Relaxed structures: ZnSiN2

In ZnSiN2, a fraction x of the Zn atoms was replaced by Mg. Every composition used one cell of 16 atoms with 4 of these sites, and the atoms and the lattice relaxed.

MgZnSi2N4 (Pc), relaxed in PBEsol (VASP):
{"group": "Pc", "cell": {"a": 5.015, "b": 5.256, "c": 8.085, "beta": 128.23}, "sites": [["Mg", "2a", 0.1216, 0.3323, 0.6235], ["N", "2a", 0.2567, 0.1924, 0.9037], ["N", "2a", 0.5685, 0.3584, 0.6524], ["N", "2a", 0.7554, 0.1419, 0.3458], ["N", "2a", 0.9528, 0.2995, 0.099], ["Si", "2a", 0.6315, 0.3192, 0.1251], ["Si", "2a", 0.881, 0.1762, 0.8745], ["Zn", "2a", 0.3805, 0.1665, 0.376]]}
